Relaxed structures: BN

Biaxial strain was applied to BN in the (0001) plane. Positive strain is tensile. The atoms and the rest of the lattice relaxed, so that the only stress is the imposed one.

BN (P63/mmc), relaxed in LDA (GPAW):
{"group": "P6_3/mmc", "cell": {"a": 2.489, "c": 6.376}, "sites": [["B", "2c", "1/3", "2/3", 0.25], ["N", "2d", "1/3", "2/3", 0.75]]}

BN (P63/mmc), -2.4% biaxial strain in the (0001) plane, relaxed in r2SCAN+rVV10 (VASP):
{"group": "P6_3/mmc", "cell": {"a": 2.442, "c": 6.46}, "sites": [["B", "2c", "1/3", "2/3", 0.25], ["N", "2d", "1/3", "2/3", 0.75]]}

BN (P63/mmc), -2.4% biaxial strain in the (0001) plane, relaxed in rev-vdW-DF2 (Quantum ESPRESSO):
{"group": "P6_3/mmc", "cell": {"a": 2.452, "c": 6.548}, "sites": [["B", "2c", "1/3", "2/3", 0.25], ["N", "2d", "1/3", "2/3", 0.75]]}

BN (P63/mmc), -2.4% biaxial strain in the (0001) plane, relaxed in LDA (GPAW):
{"group": "P6_3/mmc", "cell": {"a": 2.429, "c": 6.393}, "sites": [["B", "2c", "1/3", "2/3", 0.25], ["N", "2d", "1/3", "2/3", 0.75]]}

BN (P63/mmc), -1.2% biaxial strain in the (0001) plane, relaxed in r2SCAN+rVV10 (VASP):
{"group": "P6_3/mmc", "cell": {"a": 2.472, "c": 6.462}, "sites": [["B", "2c", "1/3", "2/3", 0.25], ["N", "2d", "1/3", "2/3", 0.75]]}

BN (P63/mmc), -1.2% biaxial strain in the (0001) plane, relaxed in rev-vdW-DF2 (Quantum ESPRESSO):
{"group": "P6_3/mmc", "cell": {"a": 2.482, "c": 6.55}, "sites": [["B", "2c", "1/3", "2/3", 0.25], ["N", "2d", "1/3", "2/3", 0.75]]}

BN (P63/mmc), -1.2% biaxial strain in the (0001) plane, relaxed in LDA (GPAW):
{"group": "P6_3/mmc", "cell": {"a": 2.459, "c": 6.385}, "sites": [["B", "2c", "1/3", "2/3", 0.25], ["N", "2d", "1/3", "2/3", 0.75]]}

BN (P63/mmc), +1.2% biaxial strain in the (0001) plane, relaxed in r2SCAN+rVV10 (VASP):
{"group": "P6_3/mmc", "cell": {"a": 2.532, "c": 6.459}, "sites": [["B", "2c", "1/3", "2/3", 0.25], ["N", "2d", "1/3", "2/3", 0.75]]}

BN (P63/mmc), +1.2% biaxial strain in the (0001) plane, relaxed in rev-vdW-DF2 (Quantum ESPRESSO):
{"group": "P6_3/mmc", "cell": {"a": 2.543, "c": 6.537}, "sites": [["B", "2c", "1/3", "2/3", 0.25], ["N", "2d", "1/3", "2/3", 0.75]]}

BN (P63/mmc), +1.2% biaxial strain in the (0001) plane, relaxed in LDA (GPAW):
{"group": "P6_3/mmc", "cell": {"a": 2.519, "c": 6.36}, "sites": [["B", "2c", "1/3", "2/3", 0.25], ["N", "2d", "1/3", "2/3", 0.75]]}

BN (P63/mmc), +2.4% biaxial strain in the (0001) plane, relaxed in r2SCAN+rVV10 (VASP):
{"group": "P6_3/mmc", "cell": {"a": 2.562, "c": 6.453}, "sites": [["B", "2c", "1/3", "2/3", 0.25], ["N", "2d", "1/3", "2/3", 0.75]]}

BN (P63/mmc), +2.4% biaxial strain in the (0001) plane, relaxed in rev-vdW-DF2 (Quantum ESPRESSO):
{"group": "P6_3/mmc", "cell": {"a": 2.573, "c": 6.528}, "sites": [["B", "2c", "1/3", "2/3", 0.25], ["N", "2d", "1/3", "2/3", 0.75]]}

BN (P63/mmc), +2.4% biaxial strain in the (0001) plane, relaxed in LDA (GPAW):
{"group": "P6_3/mmc", "cell": {"a": 2.548, "c": 6.342}, "sites": [["B", "2c", "1/3", "2/3", 0.25], ["N", "2d", "1/3", "2/3", 0.75]]}

BN (P63/mmc), +2.4% biaxial strain in the (0001) plane, other dimensions held, relaxed in r2SCAN+rVV10 (VASP):
{"group": "P6_3/mmc", "cell": {"a": 2.562, "c": 6.461}, "sites": [["B", "2c", "1/3", "2/3", 0.25], ["N", "2d", "1/3", "2/3", 0.75]]}

BN (P63/mmc), +2.4% biaxial strain in the (0001) plane, other dimensions held, relaxed in rev-vdW-DF2 (Quantum ESPRESSO):
{"group": "P6_3/mmc", "cell": {"a": 2.573, "c": 6.543}, "sites": [["B", "2c", "1/3", "2/3", 0.25], ["N", "2d", "1/3", "2/3", 0.75]]}

BN (P63/mmc), +2.4% biaxial strain in the (0001) plane, other dimensions held, relaxed in LDA (GPAW):
{"group": "P6_3/mmc", "cell": {"a": 2.548, "c": 6.375}, "sites": [["B", "2c", "1/3", "2/3", 0.25], ["N", "2d", "1/3", "2/3", 0.75]]}
